Relaxed structures: BaCaPb

In BaCaPb, every Ca atom was replaced by Mg or Sr. Each began in the structure of BaCaPb, and the atoms and the lattice relaxed within its symmetry.

BaCaPb (P4/nmm), relaxed in PBEsol (our DFT code):
{"group": "P4/nmm", "origin": 2, "cell": {"a": 5.231, "c": 8.388}, "sites": [["Ba", "2c", 0.25, 0.25, 0.6448], ["Ca", "2a", 0.25, 0.75, 0], ["Pb", "2c", 0.25, 0.25, 0.2287]]}

BaCaPb (P4/nmm), relaxed in N12 (VASP):
{"group": "P4/nmm", "origin": 2, "cell": {"a": 5.275, "c": 8.546}, "sites": [["Ba", "2c", 0.25, 0.25, 0.6499], ["Ca", "2a", 0.25, 0.75, 0], ["Pb", "2c", 0.25, 0.25, 0.2333]]}

BaCaPb (P4/nmm), relaxed in rVV10 (VASP):
{"group": "P4/nmm", "origin": 2, "cell": {"a": 5.315, "c": 8.539}, "sites": [["Ba", "2c", 0.25, 0.25, 0.6464], ["Ca", "2a", 0.25, 0.75, 0], ["Pb", "2c", 0.25, 0.25, 0.2297]]}

BaCaPb (P4/nmm), relaxed in SCAN (VASP):
{"group": "P4/nmm", "origin": 2, "cell": {"a": 5.303, "c": 8.462}, "sites": [["Ba", "2c", 0.25, 0.25, 0.6443], ["Ca", "2a", 0.25, 0.75, 0], ["Pb", "2c", 0.25, 0.25, 0.2265]]}

BaCaPb (P4/nmm), relaxed in HSE06 (our DFT code):
{"group": "P4/nmm", "origin": 2, "cell": {"a": 5.313, "c": 8.518}, "sites": [["Ba", "2c", 0.25, 0.25, 0.6452], ["Ca", "2a", 0.25, 0.75, 0], ["Pb", "2c", 0.25, 0.25, 0.2275]]}

BaCaPb (P4/nmm), relaxed in HISS (our DFT code):
{"group": "P4/nmm", "origin": 2, "cell": {"a": 5.309, "c": 8.509}, "sites": [["Ba", "2c", 0.25, 0.25, 0.6452], ["Ca", "2a", 0.25, 0.75, 0], ["Pb", "2c", 0.25, 0.25, 0.2276]]}

BaMgPb (P4/nmm), relaxed in r2SCAN (our DFT code):
{"group": "P4/nmm", "origin": 2, "cell": {"a": 4.988, "c": 8.242}, "sites": [["Ba", "2c", 0.25, 0.25, 0.6708], ["Mg", "2a", 0.25, 0.75, 0], ["Pb", "2c", 0.25, 0.25, 0.2155]]}

BaMgPb (P4/nmm), relaxed in PBEsol (our DFT code):
{"group": "P4/nmm", "origin": 2, "cell": {"a": 4.937, "c": 8.135}, "sites": [["Ba", "2c", 0.25, 0.25, 0.6706], ["Mg", "2a", 0.25, 0.75, 0], ["Pb", "2c", 0.25, 0.25, 0.2192]]}

BaMgPb (P4/nmm), relaxed in N12 (VASP):
{"group": "P4/nmm", "origin": 2, "cell": {"a": 4.965, "c": 8.26}, "sites": [["Ba", "2c", 0.25, 0.25, 0.6756], ["Mg", "2a", 0.25, 0.75, 0], ["Pb", "2c", 0.25, 0.25, 0.2201]]}

BaMgPb (P4/nmm), relaxed in rVV10 (VASP):
{"group": "P4/nmm", "origin": 2, "cell": {"a": 5.048, "c": 8.238}, "sites": [["Ba", "2c", 0.25, 0.25, 0.6742], ["Mg", "2a", 0.25, 0.75, 0], ["Pb", "2c", 0.25, 0.25, 0.2224]]}

BaMgPb (P4/nmm), relaxed in SCAN (VASP):
{"group": "P4/nmm", "origin": 2, "cell": {"a": 4.986, "c": 8.217}, "sites": [["Ba", "2c", 0.25, 0.25, 0.6696], ["Mg", "2a", 0.25, 0.75, 0], ["Pb", "2c", 0.25, 0.25, 0.216]]}

BaMgPb (P4/nmm), relaxed in HSE06 (our DFT code):
{"group": "P4/nmm", "origin": 2, "cell": {"a": 4.989, "c": 8.247}, "sites": [["Ba", "2c", 0.25, 0.25, 0.6726], ["Mg", "2a", 0.25, 0.75, 0], ["Pb", "2c", 0.25, 0.25, 0.2159]]}

BaMgPb (P4/nmm), relaxed in HISS (our DFT code):
{"group": "P4/nmm", "origin": 2, "cell": {"a": 4.981, "c": 8.232}, "sites": [["Ba", "2c", 0.25, 0.25, 0.6722], ["Mg", "2a", 0.25, 0.75, 0], ["Pb", "2c", 0.25, 0.25, 0.2153]]}

BaSrPb (P4/nmm), relaxed in PBEsol (our DFT code):
{"group": "P4/nmm", "origin": 2, "cell": {"a": 5.39, "c": 8.625}, "sites": [["Ba", "2c", 0.25, 0.25, 0.6359], ["Pb", "2c", 0.25, 0.25, 0.2391], ["Sr", "2a", 0.25, 0.75, 0]]}

BaSrPb (P4/nmm), relaxed in N12 (VASP):
{"group": "P4/nmm", "origin": 2, "cell": {"a": 5.436, "c": 8.824}, "sites": [["Ba", "2c", 0.25, 0.25, 0.6403], ["Pb", "2c", 0.25, 0.25, 0.2443], ["Sr", "2a", 0.25, 0.75, 0]]}

BaSrPb (P4/nmm), relaxed in rVV10 (VASP):
{"group": "P4/nmm", "origin": 2, "cell": {"a": 5.483, "c": 8.794}, "sites": [["Ba", "2c", 0.25, 0.25, 0.6374], ["Pb", "2c", 0.25, 0.25, 0.2407], ["Sr", "2a", 0.25, 0.75, 0]]}

BaSrPb (P4/nmm), relaxed in SCAN (VASP):
{"group": "P4/nmm", "origin": 2, "cell": {"a": 5.477, "c": 8.692}, "sites": [["Ba", "2c", 0.25, 0.25, 0.6347], ["Pb", "2c", 0.25, 0.25, 0.2365], ["Sr", "2a", 0.25, 0.75, 0]]}

BaSrPb (P4/nmm), relaxed in HSE06 (our DFT code):
{"group": "P4/nmm", "origin": 2, "cell": {"a": 5.497, "c": 8.729}, "sites": [["Ba", "2c", 0.25, 0.25, 0.635], ["Pb", "2c", 0.25, 0.25, 0.2362], ["Sr", "2a", 0.25, 0.75, 0]]}

BaSrPb (P4/nmm), relaxed in HISS (our DFT code):
{"group": "P4/nmm", "origin": 2, "cell": {"a": 5.49, "c": 8.713}, "sites": [["Ba", "2c", 0.25, 0.25, 0.6351], ["Pb", "2c", 0.25, 0.25, 0.2358], ["Sr", "2a", 0.25, 0.75, 0]]}

BaSrPb (P4/nmm), held on the lattice of BaCaPb, relaxed in r2SCAN (our DFT code):
{"group": "P4/nmm", "origin": 2, "cell": {"a": 5.314, "c": 8.452}, "sites": [["Ba", "2c", 0.25, 0.25, 0.6374], ["Pb", "2c", 0.25, 0.25, 0.239], ["Sr", "2a", 0.25, 0.75, 0]]}

BaSrPb (P4/nmm), held on the lattice of BaCaPb, relaxed in PBEsol (our DFT code):
{"group": "P4/nmm", "origin": 2, "cell": {"a": 5.232, "c": 8.386}, "sites": [["Ba", "2c", 0.25, 0.25, 0.6386], ["Pb", "2c", 0.25, 0.25, 0.2426], ["Sr", "2a", 0.25, 0.75, 0]]}

BaSrPb (P4/nmm), held on the lattice of BaCaPb, relaxed in N12 (VASP):
{"group": "P4/nmm", "origin": 2, "cell": {"a": 5.279, "c": 8.53}, "sites": [["Ba", "2c", 0.25, 0.25, 0.642], ["Pb", "2c", 0.25, 0.25, 0.2469], ["Sr", "2a", 0.25, 0.75, 0]]}

BaSrPb (P4/nmm), held on the lattice of BaCaPb, relaxed in rVV10 (VASP):
{"group": "P4/nmm", "origin": 2, "cell": {"a": 5.317, "c": 8.534}, "sites": [["Ba", "2c", 0.25, 0.25, 0.64], ["Pb", "2c", 0.25, 0.25, 0.244], ["Sr", "2a", 0.25, 0.75, 0]]}

BaSrPb (P4/nmm), held on the lattice of BaCaPb, relaxed in SCAN (VASP):
{"group": "P4/nmm", "origin": 2, "cell": {"a": 5.304, "c": 8.46}, "sites": [["Ba", "2c", 0.25, 0.25, 0.6374], ["Pb", "2c", 0.25, 0.25, 0.2403], ["Sr", "2a", 0.25, 0.75, 0]]}

BaSrPb (P4/nmm), held on the lattice of BaCaPb, relaxed in HSE06 (our DFT code):
{"group": "P4/nmm", "origin": 2, "cell": {"a": 5.314, "c": 8.513}, "sites": [["Ba", "2c", 0.25, 0.25, 0.6373], ["Pb", "2c", 0.25, 0.25, 0.24], ["Sr", "2a", 0.25, 0.75, 0]]}

BaSrPb (P4/nmm), held on the lattice of BaCaPb, relaxed in HISS (our DFT code):
{"group": "P4/nmm", "origin": 2, "cell": {"a": 5.31, "c": 8.505}, "sites": [["Ba", "2c", 0.25, 0.25, 0.6374], ["Pb", "2c", 0.25, 0.25, 0.2395], ["Sr", "2a", 0.25, 0.75, 0]]}
